Relaxed structures: TaCo2

In TaCo2, one Co atom in 24 (site 1 of 2) was replaced by Mn or Zn. All runs used one cell of 36 atoms, in which the atoms and the lattice relaxed.

TaCo2 (P63/mmc), spin-polarized, relaxed in r2SCAN:
{"group": "P6_3/mmc", "cell": {"a": 4.784, "c": 7.765}, "sites": [["Co", "2a", 0, 0, 0], ["Co", "6h", 0.1703, 0.3406, 0.75], ["Ta", "4f", "1/3", "2/3", 0.0584]]}

TaCo2 (P63/mmc), spin-polarized, relaxed in HSE06 (doubtful):
{"group": "P6_3/mmc", "cell": {"a": 4.793, "c": 8.141}, "sites": [["Co", "2a", 0, 0, 0], ["Co", "6h", 0.1683, 0.3366, 0.75], ["Ta", "4f", "1/3", "2/3", 0.0607]]}

Mn substituting for Co (site 1 of 2) in TaCo2 (P63/mmc), 1 in 24, spin-polarized, relaxed in r2SCAN:
{"group": "P-31m", "cell": {"a": 8.318, "c": 7.734}, "sites": [["Co", "1b", 0, 0, 0.5], ["Co", "2c", "1/3", "2/3", 0], ["Co", "2d", "1/3", "2/3", 0.5], ["Co", "6k", 0, 0.172, 0.2513], ["Co", "12l", 0.1639, 0.4969, 0.2497], ["Mn", "1a", 0, 0, 0], ["Ta", "6k", 0, 0.3341, 0.5553], ["Ta", "6k", 0, 0.3345, 0.9414]]}

Mn substituting for Co (site 1 of 2) in TaCo2 (P63/mmc), 1 in 24, spin-polarized, relaxed in PBEsol:
{"group": "P-31m", "cell": {"a": 8.148, "c": 7.655}, "sites": [["Co", "1b", 0, 0, 0.5], ["Co", "2c", "1/3", "2/3", 0], ["Co", "2d", "1/3", "2/3", 0.5], ["Co", "6k", 0, 0.1676, 0.2471], ["Co", "12l", 0.1655, 0.4984, 0.2506], ["Mn", "1a", 0, 0, 0], ["Ta", "6k", 0, 0.3329, 0.5669], ["Ta", "6k", 0, 0.3355, 0.935]]}

Mn substituting for Co (site 1 of 2) in TaCo2 (P63/mmc), 1 in 24, spin-polarized, relaxed in HSE06 (doubtful):
{"group": "P-31m", "cell": {"a": 8.615, "c": 7.616}, "sites": [["Co", "1b", 0, 0, 0.5], ["Co", "2c", "1/3", "2/3", 0], ["Co", "2d", "1/3", "2/3", 0.5], ["Co", "6k", 0, 0.1708, 0.2562], ["Co", "12l", 0.1649, 0.5002, 0.2496], ["Mn", "1a", 0, 0, 0], ["Ta", "6k", 0, 0.3336, 0.9491], ["Ta", "6k", 0, 0.3336, 0.5515]]}

Zn substituting for Co (site 1 of 2) in TaCo2 (P63/mmc), 1 in 24, spin-polarized, relaxed in r2SCAN:
{"group": "P-31m", "cell": {"a": 8.29, "c": 7.803}, "sites": [["Co", "1b", 0, 0, 0.5], ["Co", "2c", "1/3", "2/3", 0], ["Co", "2d", "1/3", "2/3", 0.5], ["Co", "6k", 0, 0.1723, 0.2528], ["Co", "12l", 0.1632, 0.4972, 0.2502], ["Ta", "6k", 0, 0.3337, 0.5592], ["Ta", "6k", 0, 0.3349, 0.9382], ["Zn", "1a", 0, 0, 0]]}

Zn substituting for Co (site 1 of 2) in TaCo2 (P63/mmc), 1 in 24, spin-polarized, relaxed in PBEsol:
{"group": "P-31m", "cell": {"a": 8.173, "c": 7.649}, "sites": [["Co", "1b", 0, 0, 0.5], ["Co", "2c", "1/3", "2/3", 0], ["Co", "2d", "1/3", "2/3", 0.5], ["Co", "6k", 0, 0.1698, 0.2549], ["Co", "12l", 0.1654, 0.4993, 0.2493], ["Ta", "6k", 0, 0.3338, 0.5616], ["Ta", "6k", 0, 0.3371, 0.9329], ["Zn", "1a", 0, 0, 0]]}

Zn substituting for Co (site 1 of 2) in TaCo2 (P63/mmc), 1 in 24, spin-polarized, relaxed in HSE06 (doubtful):
{"group": "P-31m", "cell": {"a": 8.332, "c": 8.133}, "sites": [["Co", "1b", 0, 0, 0.5], ["Co", "2c", "1/3", "2/3", 0], ["Co", "2d", "1/3", "2/3", 0.5], ["Co", "6k", 0, 0.1712, 0.2519], ["Co", "12l", 0.1649, 0.4992, 0.2497], ["Ta", "6k", 0, 0.3338, 0.5614], ["Ta", "6k", 0, 0.3346, 0.9374], ["Zn", "1a", 0, 0, 0]]}

Zn substituting for Co (site 1 of 2) in TaCo2 (P63/mmc), 1 in 24, spin-polarized, relaxed in HISS (doubtful):
{"group": "P-31m", "cell": {"a": 8.409, "c": 7.973}, "sites": [["Co", "1b", 0, 0, 0.5], ["Co", "2c", "1/3", "2/3", 0], ["Co", "2d", "1/3", "2/3", 0.5], ["Co", "6k", 0, 0.1708, 0.2513], ["Co", "12l", 0.1676, 0.4923, 0.2495], ["Ta", "6k", 0, 0.3393, 0.9374], ["Ta", "6k", 0, 0.3397, 0.5611], ["Zn", "1a", 0, 0, 0]]}
